Relaxed structures: GaAl2BAs4

In GaAl2BAs4, every Al atom was replaced by In or Sb. Each began in the structure of GaAl2BAs4, and the atoms and the lattice relaxed within its symmetry.

GaAl2BAs4 (P3m1), relaxed in rev-vdW-DF2 (CP2K):
{"group": "P3m1", "cell": {"a": 3.893, "c": 12.961}, "sites": [["Al", "1a", 0, 0, 0.9997], ["Al", "1b", "1/3", "2/3", 0.2611], ["As", "1a", 0, 0, 0.1906], ["As", "1a", 0, 0, 0.668], ["As", "1b", "1/3", "2/3", 0.4538], ["As", "1b", "1/3", "2/3", 0.9302], ["B", "1a", 0, 0, 0.5051], ["Ga", "1b", "1/3", "2/3", 0.7395]]}

GaIn2BAs4 (P3m1), relaxed in PBEsol (our DFT code):
{"group": "P3m1", "cell": {"a": 3.98, "c": 13.411}, "sites": [["As", "1a", 0, 0, 0.1884], ["As", "1a", 0, 0, 0.6686], ["As", "1b", "1/3", "2/3", 0.467], ["As", "1b", "1/3", "2/3", 0.913], ["B", "1a", 0, 0, 0.5127], ["Ga", "1b", "1/3", "2/3", 0.7319], ["In", "1a", 0, 0, 0.9952], ["In", "1b", "1/3", "2/3", 0.2712]]}

GaIn2BAs4 (P3m1), relaxed in LDA (VASP):
{"group": "P3m1", "cell": {"a": 3.949, "c": 13.312}, "sites": [["As", "1a", 0, 0, 0.1883], ["As", "1a", 0, 0, 0.6689], ["As", "1b", "1/3", "2/3", 0.4667], ["As", "1b", "1/3", "2/3", 0.9131], ["B", "1a", 0, 0, 0.5124], ["Ga", "1b", "1/3", "2/3", 0.7322], ["In", "1a", 0, 0, 0.9953], ["In", "1b", "1/3", "2/3", 0.2711]]}

GaIn2BAs4 (P3m1), relaxed in r2SCAN-L (VASP):
{"group": "P3m1", "cell": {"a": 4.014, "c": 13.496}, "sites": [["As", "1a", 0, 0, 0.1883], ["As", "1a", 0, 0, 0.6693], ["As", "1b", "1/3", "2/3", 0.4663], ["As", "1b", "1/3", "2/3", 0.9131], ["B", "1a", 0, 0, 0.514], ["Ga", "1b", "1/3", "2/3", 0.7322], ["In", "1a", 0, 0, 0.9947], ["In", "1b", "1/3", "2/3", 0.2702]]}

GaIn2BAs4 (P3m1), relaxed in HSE06 (our DFT code):
{"group": "P3m1", "cell": {"a": 3.998, "c": 13.446}, "sites": [["As", "1a", 0, 0, 0.1884], ["As", "1a", 0, 0, 0.6691], ["As", "1b", "1/3", "2/3", 0.4659], ["As", "1b", "1/3", "2/3", 0.9139], ["B", "1a", 0, 0, 0.5136], ["Ga", "1b", "1/3", "2/3", 0.7326], ["In", "1a", 0, 0, 0.9948], ["In", "1b", "1/3", "2/3", 0.2697]]}

GaSb2BAs4 (P3m1), unstable to distortion according to a learned potential, relaxed in PBEsol (our DFT code):
{"group": "P3m1", "cell": {"a": 3.74, "c": 15.59}, "sites": [["As", "1a", 0, 0, 0.1908], ["As", "1a", 0, 0, 0.6607], ["As", "1b", "1/3", "2/3", 0.4872], ["As", "1b", "1/3", "2/3", 0.8832], ["B", "1a", 0, 0, 0.5268], ["Ga", "1b", "1/3", "2/3", 0.7237], ["Sb", "1a", 0, 0, 0.9846], ["Sb", "1b", "1/3", "2/3", 0.291]]}

GaSb2BAs4 (P3m1), unstable to distortion according to a learned potential, relaxed in LDA (VASP):
{"group": "P3m1", "cell": {"a": 3.718, "c": 15.375}, "sites": [["As", "1a", 0, 0, 0.1893], ["As", "1a", 0, 0, 0.6607], ["As", "1b", "1/3", "2/3", 0.4858], ["As", "1b", "1/3", "2/3", 0.884], ["B", "1a", 0, 0, 0.5256], ["Ga", "1b", "1/3", "2/3", 0.7239], ["Sb", "1a", 0, 0, 0.9872], ["Sb", "1b", "1/3", "2/3", 0.2915]]}

GaSb2BAs4 (P3m1), unstable to distortion according to a learned potential, relaxed in r2SCAN-L (VASP):
{"group": "P3m1", "cell": {"a": 3.781, "c": 16.582}, "sites": [["As", "1a", 0, 0, 0.1989], ["As", "1a", 0, 0, 0.6639], ["As", "1b", "1/3", "2/3", 0.4979], ["As", "1b", "1/3", "2/3", 0.8733], ["B", "1a", 0, 0, 0.5359], ["Ga", "1b", "1/3", "2/3", 0.7205], ["Sb", "1a", 0, 0, 0.9666], ["Sb", "1b", "1/3", "2/3", 0.291]]}

GaSb2BAs4 (P3m1), unstable to distortion according to a learned potential, relaxed in HSE06 (our DFT code):
{"group": "P3m1", "cell": {"a": 3.768, "c": 16.544}, "sites": [["As", "1a", 0, 0, 0.1998], ["As", "1a", 0, 0, 0.6639], ["As", "1b", "1/3", "2/3", 0.4986], ["As", "1b", "1/3", "2/3", 0.8733], ["B", "1a", 0, 0, 0.5358], ["Ga", "1b", "1/3", "2/3", 0.72], ["Sb", "1a", 0, 0, 0.9654], ["Sb", "1b", "1/3", "2/3", 0.2912]]}

GaSb2BAs4 (P3m1), unstable to distortion according to a learned potential, relaxed in rev-vdW-DF2 (CP2K):
{"group": "P3m1", "cell": {"a": 3.823, "c": 16.039}, "sites": [["As", "1a", 0, 0, 0.193], ["As", "1a", 0, 0, 0.6616], ["As", "1b", "1/3", "2/3", 0.4897], ["As", "1b", "1/3", "2/3", 0.8812], ["B", "1a", 0, 0, 0.5295], ["Ga", "1b", "1/3", "2/3", 0.722], ["Sb", "1a", 0, 0, 0.9802], ["Sb", "1b", "1/3", "2/3", 0.2909]]}

GaSb2BAs4 (P3m1), held on the lattice of GaAl2BAs4, relaxed in r2SCAN (our DFT code):
{"group": "P3m1", "cell": {"a": 3.852, "c": 12.825}, "sites": [["As", "1a", 0, 0, 0.1955], ["As", "1a", 0, 0, 0.6652], ["As", "1b", "1/3", "2/3", 0.4951], ["As", "1b", "1/3", "2/3", 0.8873], ["B", "1a", 0, 0, 0.5074], ["Ga", "1b", "1/3", "2/3", 0.7078], ["Sb", "1a", 0, 0, 0.9905], ["Sb", "1b", "1/3", "2/3", 0.2992]]}

GaSb2BAs4 (P3m1), held on the lattice of GaAl2BAs4, relaxed in PBEsol (our DFT code):
{"group": "P3m1", "cell": {"a": 3.839, "c": 12.819}, "sites": [["As", "1a", 0, 0, 0.1956], ["As", "1a", 0, 0, 0.6631], ["As", "1b", "1/3", "2/3", 0.4976], ["As", "1b", "1/3", "2/3", 0.8874], ["B", "1a", 0, 0, 0.5045], ["Ga", "1b", "1/3", "2/3", 0.7077], ["Sb", "1a", 0, 0, 0.9917], ["Sb", "1b", "1/3", "2/3", 0.3004]]}

GaSb2BAs4 (P3m1), held on the lattice of GaAl2BAs4, relaxed in LDA (VASP):
{"group": "P3m1", "cell": {"a": 3.816, "c": 12.746}, "sites": [["As", "1a", 0, 0, 0.1947], ["As", "1a", 0, 0, 0.6639], ["As", "1b", "1/3", "2/3", 0.498], ["As", "1b", "1/3", "2/3", 0.8867], ["B", "1a", 0, 0, 0.505], ["Ga", "1b", "1/3", "2/3", 0.7075], ["Sb", "1a", 0, 0, 0.9918], ["Sb", "1b", "1/3", "2/3", 0.3004]]}

GaSb2BAs4 (P3m1), held on the lattice of GaAl2BAs4, relaxed in r2SCAN-L (VASP):
{"group": "P3m1", "cell": {"a": 3.857, "c": 12.833}, "sites": [["As", "1a", 0, 0, 0.1957], ["As", "1a", 0, 0, 0.6651], ["As", "1b", "1/3", "2/3", 0.4951], ["As", "1b", "1/3", "2/3", 0.8873], ["B", "1a", 0, 0, 0.507], ["Ga", "1b", "1/3", "2/3", 0.7076], ["Sb", "1a", 0, 0, 0.9908], ["Sb", "1b", "1/3", "2/3", 0.2994]]}

GaSb2BAs4 (P3m1), held on the lattice of GaAl2BAs4, relaxed in HSE06 (our DFT code):
{"group": "P3m1", "cell": {"a": 3.85, "c": 12.838}, "sites": [["As", "1a", 0, 0, 0.1969], ["As", "1a", 0, 0, 0.6639], ["As", "1b", "1/3", "2/3", 0.4941], ["As", "1b", "1/3", "2/3", 0.8882], ["B", "1a", 0, 0, 0.5065], ["Ga", "1b", "1/3", "2/3", 0.7088], ["Sb", "1a", 0, 0, 0.9903], ["Sb", "1b", "1/3", "2/3", 0.2993]]}
